Relaxed structures: Zn7S5SeTe

In Zn7S5SeTe, every Zn atom was replaced by Mg, Cu, Cd or Hg. Each began in the structure of Zn7S5SeTe, and the atoms and the lattice relaxed within its symmetry.

Zn7S5SeTe (R3m), relaxed in r2SCAN (VASP):
{"group": "R3m", "cell": {"a": 3.911, "c": 67.305}, "sites": [["S", "3a", 0, 0, 0.1534], ["S", "3a", 0, 0, 0.441], ["S", "3a", 0, 0, 0.5323], ["S", "3a", 0, 0, 0.6793], ["S", "3a", 0, 0, 0.967], ["Se", "3a", 0, 0, 0.0605], ["Te", "3a", 0, 0, 0.2504], ["Zn", "3a", 0, 0, 0.0018], ["Zn", "3a", 0, 0, 0.0969], ["Zn", "3a", 0, 0, 0.1882], ["Zn", "3a", 0, 0, 0.2895], ["Zn", "3a", 0, 0, 0.4758], ["Zn", "3a", 0, 0, 0.5666], ["Zn", "3a", 0, 0, 0.714]]}

Mg7S5SeTe (R3m), relaxed in r2SCAN (VASP):
{"group": "R3m", "cell": {"a": 4.117, "c": 70.02}, "sites": [["Mg", "3a", 0, 0, 0.2857], ["Mg", "3a", 0, 0, 0.4339], ["Mg", "3a", 0, 0, 0.5242], ["Mg", "3a", 0, 0, 0.7097], ["Mg", "3a", 0, 0, 0.8124], ["Mg", "3a", 0, 0, 0.9026], ["Mg", "3a", 0, 0, 0.9975], ["S", "3a", 0, 0, 0.0326], ["S", "3a", 0, 0, 0.3206], ["S", "3a", 0, 0, 0.4688], ["S", "3a", 0, 0, 0.5591], ["S", "3a", 0, 0, 0.8473], ["Se", "3a", 0, 0, 0.9395], ["Te", "3a", 0, 0, 0.7495]]}

Mg7S5SeTe (R3m), relaxed in PBEsol (VASP):
{"group": "R3m", "cell": {"a": 4.114, "c": 69.794}, "sites": [["Mg", "3a", 0, 0, 0.0026], ["Mg", "3a", 0, 0, 0.0976], ["Mg", "3a", 0, 0, 0.1876], ["Mg", "3a", 0, 0, 0.2904], ["Mg", "3a", 0, 0, 0.4759], ["Mg", "3a", 0, 0, 0.566], ["Mg", "3a", 0, 0, 0.7143], ["S", "3a", 0, 0, 0.1526], ["S", "3a", 0, 0, 0.4409], ["S", "3a", 0, 0, 0.531], ["S", "3a", 0, 0, 0.6793], ["S", "3a", 0, 0, 0.9674], ["Se", "3a", 0, 0, 0.0606], ["Te", "3a", 0, 0, 0.2505]]}

Cu7S5SeTe (R3m), relaxed in PBEsol (VASP):
{"group": "R3m", "cell": {"a": 3.632, "c": 66.68}, "sites": [["Cu", "3a", 0, 0, 0.2874], ["Cu", "3a", 0, 0, 0.4354], ["Cu", "3a", 0, 0, 0.5249], ["Cu", "3a", 0, 0, 0.7091], ["Cu", "3a", 0, 0, 0.8132], ["Cu", "3a", 0, 0, 0.9031], ["Cu", "3a", 0, 0, 0.9986], ["S", "3a", 0, 0, 0.0321], ["S", "3a", 0, 0, 0.3204], ["S", "3a", 0, 0, 0.4679], ["S", "3a", 0, 0, 0.5586], ["S", "3a", 0, 0, 0.8467], ["Se", "3a", 0, 0, 0.9384], ["Te", "3a", 0, 0, 0.7475]]}

Cd7S5SeTe (R3m), relaxed in r2SCAN (VASP):
{"group": "R3m", "cell": {"a": 4.259, "c": 72.95}, "sites": [["Cd", "3a", 0, 0, 0.2859], ["Cd", "3a", 0, 0, 0.4331], ["Cd", "3a", 0, 0, 0.5241], ["Cd", "3a", 0, 0, 0.7106], ["Cd", "3a", 0, 0, 0.8118], ["Cd", "3a", 0, 0, 0.903], ["Cd", "3a", 0, 0, 0.998], ["S", "3a", 0, 0, 0.0331], ["S", "3a", 0, 0, 0.3208], ["S", "3a", 0, 0, 0.4679], ["S", "3a", 0, 0, 0.5591], ["S", "3a", 0, 0, 0.8469], ["Se", "3a", 0, 0, 0.9395], ["Te", "3a", 0, 0, 0.7494]]}

Cd7S5SeTe (R3m), relaxed in PBEsol (VASP):
{"group": "R3m", "cell": {"a": 4.217, "c": 72.457}, "sites": [["Cd", "3a", 0, 0, 0.286], ["Cd", "3a", 0, 0, 0.4332], ["Cd", "3a", 0, 0, 0.5242], ["Cd", "3a", 0, 0, 0.7105], ["Cd", "3a", 0, 0, 0.8119], ["Cd", "3a", 0, 0, 0.903], ["Cd", "3a", 0, 0, 0.9981], ["S", "3a", 0, 0, 0.0331], ["S", "3a", 0, 0, 0.3209], ["S", "3a", 0, 0, 0.4679], ["S", "3a", 0, 0, 0.5591], ["S", "3a", 0, 0, 0.8468], ["Se", "3a", 0, 0, 0.9395], ["Te", "3a", 0, 0, 0.7493]]}

Hg7S5SeTe (R3m), relaxed in r2SCAN (VASP):
{"group": "R3m", "cell": {"a": 4.283, "c": 73.806}, "sites": [["Hg", "3a", 0, 0, 0.0019], ["Hg", "3a", 0, 0, 0.0968], ["Hg", "3a", 0, 0, 0.1882], ["Hg", "3a", 0, 0, 0.2893], ["Hg", "3a", 0, 0, 0.4758], ["Hg", "3a", 0, 0, 0.5668], ["Hg", "3a", 0, 0, 0.714], ["S", "3a", 0, 0, 0.1533], ["S", "3a", 0, 0, 0.4409], ["S", "3a", 0, 0, 0.5325], ["S", "3a", 0, 0, 0.6791], ["S", "3a", 0, 0, 0.9668], ["Se", "3a", 0, 0, 0.0605], ["Te", "3a", 0, 0, 0.2507]]}

Hg7S5SeTe (R3m), relaxed in PBEsol (VASP):
{"group": "R3m", "cell": {"a": 4.245, "c": 73.239}, "sites": [["Hg", "3a", 0, 0, 0.0019], ["Hg", "3a", 0, 0, 0.0969], ["Hg", "3a", 0, 0, 0.1882], ["Hg", "3a", 0, 0, 0.2894], ["Hg", "3a", 0, 0, 0.4758], ["Hg", "3a", 0, 0, 0.5667], ["Hg", "3a", 0, 0, 0.7139], ["S", "3a", 0, 0, 0.1534], ["S", "3a", 0, 0, 0.4409], ["S", "3a", 0, 0, 0.5324], ["S", "3a", 0, 0, 0.6791], ["S", "3a", 0, 0, 0.9667], ["Se", "3a", 0, 0, 0.0605], ["Te", "3a", 0, 0, 0.2508]]}
